Relaxed structures: HfZr4NbN6

In HfZr4NbN6, one N atom in 18 (site 5 of 6) was replaced by C, O or S. All runs used one cell of 36 atoms, in which the atoms and the lattice relaxed.

HfZr4NbN6 (P3m1), relaxed in r2SCAN:
{"group": "P3m1", "cell": {"a": 3.217, "c": 15.728}, "sites": [["Hf", "1c", "2/3", "1/3", 0.5816], ["N", "1a", 0, 0, 0.0039], ["N", "1a", 0, 0, 0.4996], ["N", "1b", "1/3", "2/3", 0.1708], ["N", "1b", "1/3", "2/3", 0.6615], ["N", "1c", "2/3", "1/3", 0.3304], ["N", "1c", "2/3", "1/3", 0.8339], ["Nb", "1a", 0, 0, 0.2509], ["Zr", "1a", 0, 0, 0.7496], ["Zr", "1b", "1/3", "2/3", 0.4117], ["Zr", "1b", "1/3", "2/3", 0.9177], ["Zr", "1c", "2/3", "1/3", 0.0885]]}

HfZr4NbN6 (P3m1), relaxed in PBEsol:
{"group": "P3m1", "cell": {"a": 3.193, "c": 15.622}, "sites": [["Hf", "1c", "2/3", "1/3", 0.4185], ["N", "1a", 0, 0, 0.5009], ["N", "1a", 0, 0, 0.9963], ["N", "1b", "1/3", "2/3", 0.3377], ["N", "1b", "1/3", "2/3", 0.8287], ["N", "1c", "2/3", "1/3", 0.1661], ["N", "1c", "2/3", "1/3", 0.6702], ["Nb", "1a", 0, 0, 0.7493], ["Zr", "1a", 0, 0, 0.2504], ["Zr", "1b", "1/3", "2/3", 0.0821], ["Zr", "1b", "1/3", "2/3", 0.5881], ["Zr", "1c", "2/3", "1/3", 0.9116]]}

HfZr4NbN6 (P3m1), relaxed in r2SCAN+D3(BJ):
{"group": "P3m1", "cell": {"a": 3.206, "c": 15.674}, "sites": [["Hf", "1c", "2/3", "1/3", 0.4185], ["N", "1a", 0, 0, 0.5005], ["N", "1a", 0, 0, 0.9961], ["N", "1b", "1/3", "2/3", 0.3384], ["N", "1b", "1/3", "2/3", 0.8292], ["N", "1c", "2/3", "1/3", 0.1661], ["N", "1c", "2/3", "1/3", 0.6696], ["Nb", "1a", 0, 0, 0.7491], ["Zr", "1a", 0, 0, 0.2505], ["Zr", "1b", "1/3", "2/3", 0.0823], ["Zr", "1b", "1/3", "2/3", 0.5883], ["Zr", "1c", "2/3", "1/3", 0.9115]]}

HfZr4NbN6 (P3m1), relaxed in HSE06:
{"group": "P3m1", "cell": {"a": 3.201, "c": 15.65}, "sites": [["Hf", "1c", "2/3", "1/3", 0.4185], ["N", "1a", 0, 0, 0.5014], ["N", "1a", 0, 0, 0.9958], ["N", "1b", "1/3", "2/3", 0.3377], ["N", "1b", "1/3", "2/3", 0.8295], ["N", "1c", "2/3", "1/3", 0.1659], ["N", "1c", "2/3", "1/3", 0.6697], ["Nb", "1a", 0, 0, 0.7492], ["Zr", "1a", 0, 0, 0.2501], ["Zr", "1b", "1/3", "2/3", 0.0821], ["Zr", "1b", "1/3", "2/3", 0.5889], ["Zr", "1c", "2/3", "1/3", 0.9112]]}

C substituting for N (site 5 of 6) in HfZr4NbN6 (P3m1), 1 in 18, relaxed in r2SCAN:
{"group": "P31m", "cell": {"a": 5.583, "c": 15.734}, "sites": [["C", "1a", 0, 0, 0.6682], ["Hf", "1a", 0, 0, 0.4173], ["Hf", "2b", "1/3", "2/3", 0.4173], ["N", "1a", 0, 0, 0.1659], ["N", "2b", "1/3", "2/3", 0.1657], ["N", "2b", "1/3", "2/3", 0.6709], ["N", "3c", 0, 0.334, 0.3383], ["N", "3c", 0, 0.3399, 0.83], ["N", "3c", 0, 0.6652, 0.9967], ["N", "3c", 0, 0.666, 0.4992], ["Nb", "3c", 0, 0.6808, 0.749], ["Zr", "1a", 0, 0, 0.9114], ["Zr", "2b", "1/3", "2/3", 0.9127], ["Zr", "3c", 0, 0.3311, 0.5889], ["Zr", "3c", 0, 0.3321, 0.0821], ["Zr", "3c", 0, 0.6675, 0.2504]]}

C substituting for N (site 5 of 6) in HfZr4NbN6 (P3m1), 1 in 18, relaxed in PBEsol:
{"group": "P31m", "cell": {"a": 5.54, "c": 15.633}, "sites": [["C", "1a", 0, 0, 0.6699], ["Hf", "1a", 0, 0, 0.4175], ["Hf", "2b", "1/3", "2/3", 0.4177], ["N", "1a", 0, 0, 0.166], ["N", "2b", "1/3", "2/3", 0.166], ["N", "2b", "1/3", "2/3", 0.671], ["N", "3c", 0, 0.3338, 0.3375], ["N", "3c", 0, 0.3358, 0.8296], ["N", "3c", 0, 0.6657, 0.9967], ["N", "3c", 0, 0.6668, 0.4998], ["Nb", "3c", 0, 0.6747, 0.7492], ["Zr", "1a", 0, 0, 0.9123], ["Zr", "2b", "1/3", "2/3", 0.9125], ["Zr", "3c", 0, 0.332, 0.5883], ["Zr", "3c", 0, 0.3328, 0.0821], ["Zr", "3c", 0, 0.6671, 0.2503]]}

C substituting for N (site 5 of 6) in HfZr4NbN6 (P3m1), 1 in 18, relaxed in r2SCAN+D3(BJ):
{"group": "P31m", "cell": {"a": 5.563, "c": 15.681}, "sites": [["C", "1a", 0, 0, 0.6683], ["Hf", "1a", 0, 0, 0.4174], ["Hf", "2b", "1/3", "2/3", 0.4174], ["N", "1a", 0, 0, 0.1659], ["N", "2b", "1/3", "2/3", 0.1658], ["N", "2b", "1/3", "2/3", 0.6709], ["N", "3c", 0, 0.3339, 0.3382], ["N", "3c", 0, 0.3398, 0.8299], ["N", "3c", 0, 0.6653, 0.9967], ["N", "3c", 0, 0.666, 0.4993], ["Nb", "3c", 0, 0.6804, 0.7491], ["Zr", "1a", 0, 0, 0.9114], ["Zr", "2b", "1/3", "2/3", 0.9127], ["Zr", "3c", 0, 0.3312, 0.5888], ["Zr", "3c", 0, 0.3321, 0.082], ["Zr", "3c", 0, 0.6674, 0.2504]]}

C substituting for N (site 5 of 6) in HfZr4NbN6 (P3m1), 1 in 18, relaxed in HSE06:
{"group": "P31m", "cell": {"a": 5.559, "c": 15.648}, "sites": [["C", "1a", 0, 0, 0.6685], ["Hf", "1a", 0, 0, 0.4172], ["Hf", "2b", "1/3", "2/3", 0.4173], ["N", "1a", 0, 0, 0.1655], ["N", "2b", "1/3", "2/3", 0.1653], ["N", "2b", "1/3", "2/3", 0.671], ["N", "3c", 0, 0.334, 0.3376], ["N", "3c", 0, 0.3414, 0.8301], ["N", "3c", 0, 0.6648, 0.9964], ["N", "3c", 0, 0.6658, 0.5002], ["Nb", "3c", 0, 0.6813, 0.7493], ["Zr", "1a", 0, 0, 0.9108], ["Zr", "2b", "1/3", "2/3", 0.9124], ["Zr", "3c", 0, 0.3305, 0.5897], ["Zr", "3c", 0, 0.3318, 0.0818], ["Zr", "3c", 0, 0.6676, 0.2501]]}

O substituting for N (site 5 of 6) in HfZr4NbN6 (P3m1), 1 in 18, relaxed in r2SCAN:
{"group": "P31m", "cell": {"a": 5.579, "c": 15.723}, "sites": [["Hf", "1a", 0, 0, 0.4195], ["Hf", "2b", "1/3", "2/3", 0.4191], ["N", "1a", 0, 0, 0.1657], ["N", "2b", "1/3", "2/3", 0.166], ["N", "2b", "1/3", "2/3", 0.669], ["N", "3c", 0, 0.3178, 0.8281], ["N", "3c", 0, 0.3326, 0.3381], ["N", "3c", 0, 0.6678, 0.9969], ["N", "3c", 0, 0.6689, 0.5002], ["Nb", "3c", 0, 0.6406, 0.7538], ["O", "1a", 0, 0, 0.6701], ["Zr", "1a", 0, 0, 0.9114], ["Zr", "2b", "1/3", "2/3", 0.9102], ["Zr", "3c", 0, 0.3348, 0.0828], ["Zr", "3c", 0, 0.3416, 0.5853], ["Zr", "3c", 0, 0.6661, 0.2498]]}

O substituting for N (site 5 of 6) in HfZr4NbN6 (P3m1), 1 in 18, relaxed in PBEsol:
{"group": "P31m", "cell": {"a": 5.538, "c": 15.615}, "sites": [["Hf", "1a", 0, 0, 0.4194], ["Hf", "2b", "1/3", "2/3", 0.419], ["N", "1a", 0, 0, 0.1658], ["N", "2b", "1/3", "2/3", 0.1661], ["N", "2b", "1/3", "2/3", 0.6694], ["N", "3c", 0, 0.3201, 0.8275], ["N", "3c", 0, 0.3326, 0.3375], ["N", "3c", 0, 0.6677, 0.9967], ["N", "3c", 0, 0.6682, 0.5009], ["Nb", "3c", 0, 0.6424, 0.7528], ["O", "1a", 0, 0, 0.6719], ["Zr", "1a", 0, 0, 0.9115], ["Zr", "2b", "1/3", "2/3", 0.911], ["Zr", "3c", 0, 0.3345, 0.0824], ["Zr", "3c", 0, 0.3404, 0.5857], ["Zr", "3c", 0, 0.6662, 0.2501]]}

O substituting for N (site 5 of 6) in HfZr4NbN6 (P3m1), 1 in 18, relaxed in r2SCAN+D3(BJ):
{"group": "P31m", "cell": {"a": 5.56, "c": 15.665}, "sites": [["Hf", "1a", 0, 0, 0.4193], ["Hf", "2b", "1/3", "2/3", 0.4191], ["N", "1a", 0, 0, 0.1657], ["N", "2b", "1/3", "2/3", 0.166], ["N", "2b", "1/3", "2/3", 0.6689], ["N", "3c", 0, 0.3181, 0.8281], ["N", "3c", 0, 0.3326, 0.338], ["N", "3c", 0, 0.6677, 0.9968], ["N", "3c", 0, 0.6688, 0.5003], ["Nb", "3c", 0, 0.6413, 0.7535], ["O", "1a", 0, 0, 0.6707], ["Zr", "1a", 0, 0, 0.9116], ["Zr", "2b", "1/3", "2/3", 0.9102], ["Zr", "3c", 0, 0.3348, 0.0827], ["Zr", "3c", 0, 0.3411, 0.5854], ["Zr", "3c", 0, 0.666, 0.2499]]}

O substituting for N (site 5 of 6) in HfZr4NbN6 (P3m1), 1 in 18, relaxed in HSE06:
{"group": "P31m", "cell": {"a": 5.553, "c": 15.643}, "sites": [["Hf", "1a", 0, 0, 0.4195], ["Hf", "2b", "1/3", "2/3", 0.4192], ["N", "1a", 0, 0, 0.1654], ["N", "2b", "1/3", "2/3", 0.1657], ["N", "2b", "1/3", "2/3", 0.6692], ["N", "3c", 0, 0.3178, 0.8284], ["N", "3c", 0, 0.3327, 0.3374], ["N", "3c", 0, 0.6679, 0.9967], ["N", "3c", 0, 0.6688, 0.5012], ["Nb", "3c", 0, 0.6415, 0.7536], ["O", "1a", 0, 0, 0.6705], ["Zr", "1a", 0, 0, 0.9112], ["Zr", "2b", "1/3", "2/3", 0.9097], ["Zr", "3c", 0, 0.3349, 0.0826], ["Zr", "3c", 0, 0.3416, 0.586], ["Zr", "3c", 0, 0.6659, 0.2495]]}

S substituting for N (site 5 of 6) in HfZr4NbN6 (P3m1), 1 in 18, relaxed in r2SCAN:
36
Lattice="0 5.6199 0 -4.867 -2.8099 0 0 0 15.9179" pbc="T T T"
N -4.863 -2.802 0.005
N -3.261 0.004 0.005
N -1.625 2.798 0.005
Zr -3.253 -1.869 1.338
Zr -1.623 0.937 1.338
Zr -0.007 3.742 1.338
N -1.628 -0.937 2.646
N -3.25 1.873 2.641
N -0.005 1.873 2.648
Zr -3.252 0.003 3.955
Zr -0.002 0.001 3.955
Zr -1.629 2.807 3.955
N -3.252 -1.874 5.33
N -1.627 0.939 5.33
N -0.004 3.745 5.33
Hf -1.628 -0.937 6.603
Hf -3.25 1.873 6.595
Hf -0.005 1.873 6.629
N -3.276 -0.028 7.853
N -0.017 0.036 7.853
N -1.59 2.802 7.853
Zr -1.76 0.902 9.195
Zr -4.836 1.069 9.195
Zr -3.153 3.649 9.195
N -1.628 -0.937 10.543
N -3.25 1.873 10.735
S -0.005 1.873 10.756
Nb -2.958 -0.02 12.066
Nb -1.757 3.073 12.066
Nb -0.168 5.377 12.066
N -3.361 -1.904 13.284
N -4.79 0.856 13.284
N -1.598 1.048 13.284
Zr -0.005 1.873 14.531
Zr -1.628 -0.937 14.591
Zr -3.25 1.873 14.605

S substituting for N (site 5 of 6) in HfZr4NbN6 (P3m1), 1 in 18, relaxed in PBEsol:
36
Lattice="0 5.58 0 -4.8325 -2.79 0 0 0 15.7703" pbc="T T T"
Zr -3.225 -1.856 1.317
Zr -1.614 0.927 1.317
Zr -0.009 3.719 1.317
N -1.616 -0.93 2.621
N -3.227 1.86 2.615
N -0.005 1.86 2.618
Zr -3.228 0.001 3.92
Zr -0.004 0 3.92
Zr -1.616 2.789 3.92
N -3.228 -1.86 5.276
N -1.615 0.931 5.276
N -0.004 3.719 5.276
Hf -1.616 -0.93 6.546
Hf -3.227 1.86 6.536
Hf -0.005 1.86 6.568
N -3.252 -0.018 7.802
N -0.008 0.031 7.802
N -1.588 2.777 7.802
Zr -1.724 0.888 9.127
Zr -4.82 1.045 9.127
Zr -3.136 3.647 9.127
N -1.616 -0.93 10.489
N -3.227 1.86 10.625
S -0.005 1.86 10.677
Nb -2.968 0.02 11.943
Nb -1.763 3.005 11.943
Nb -0.118 5.346 11.943
N -3.333 -1.871 13.142
N -4.775 0.843 13.142
N -1.572 1.028 13.142
Zr -1.616 -0.93 14.438
Zr -0.005 1.86 14.402
Zr -3.227 1.86 14.462
N -3.232 0 15.766
N -0.002 0.005 15.766
N -1.613 2.785 15.766

S substituting for N (site 5 of 6) in HfZr4NbN6 (P3m1), 1 in 18, relaxed in r2SCAN+D3(BJ):
36
Lattice="0 5.5996 0 -4.8494 -2.7998 0 0 0 15.8562" pbc="T T T"
N -4.846 -2.792 0.003
N -3.249 0.003 0.003
N -1.619 2.789 0.003
Zr -3.239 -1.862 1.331
Zr -1.618 0.932 1.331
Zr -0.008 3.73 1.331
N -1.622 -0.933 2.636
N -3.238 1.867 2.631
N -0.005 1.867 2.637
Zr -3.24 0.002 3.94
Zr -0.002 0 3.94
Zr -1.623 2.797 3.94
N -3.24 -1.867 5.31
N -1.621 0.935 5.31
N -0.004 3.732 5.31
Hf -1.622 -0.933 6.58
Hf -3.238 1.867 6.571
Hf -0.005 1.867 6.601
N -3.264 -0.028 7.826
N -0.017 0.036 7.826
N -1.585 2.792 7.826
Zr -1.75 0.899 9.162
Zr -4.82 1.062 9.162
Zr -3.144 3.639 9.162
N -1.622 -0.933 10.505
N -3.238 1.867 10.695
S -0.005 1.867 10.716
Nb -2.953 -0.016 12.017
Nb -1.75 3.054 12.017
Nb -0.162 5.361 12.017
N -3.35 -1.896 13.23
N -4.773 0.851 13.23
N -1.591 1.045 13.23
Zr -1.622 -0.933 14.529
Zr -3.238 1.867 14.545
Zr -0.005 1.867 14.478

S substituting for N (site 5 of 6) in HfZr4NbN6 (P3m1), 1 in 18, relaxed in HSE06:
36
Lattice="0 5.5934 0 -4.844 -2.7967 0 0 0 15.8343" pbc="T T T"
N -4.837 -2.788 0.002
N -3.248 0.006 0.002
N -1.618 2.782 0.002
Zr -3.241 -1.862 1.328
Zr -1.614 0.936 1.328
Zr -0.004 3.722 1.328
N -1.62 -0.932 2.626
N -3.235 1.864 2.622
N -0.005 1.864 2.629
Zr -4.843 -2.794 3.929
Zr -3.24 0.004 3.929
Zr -1.62 2.79 3.929
N -3.237 -1.864 5.292
N -1.618 0.934 5.292
N -0.004 3.727 5.292
Hf -1.62 -0.932 6.573
Hf -3.235 1.864 6.561
Hf -0.005 1.864 6.599
N -3.259 -0.021 7.83
N -0.011 0.032 7.83
N -1.589 2.786 7.83
Zr -1.745 0.899 9.156
Zr -4.816 1.057 9.156
Zr -3.143 3.637 9.156
N -1.62 -0.932 10.491
N -3.235 1.864 10.677
S -0.005 1.864 10.715
Nb -2.942 -0.02 12
Nb -1.749 3.059 12
Nb -0.168 5.35 12
N -3.346 -1.892 13.211
N -4.77 0.85 13.211
N -1.588 1.042 13.211
Zr -0.005 1.864 14.446
Zr -1.62 -0.932 14.516
Zr -3.235 1.864 14.519
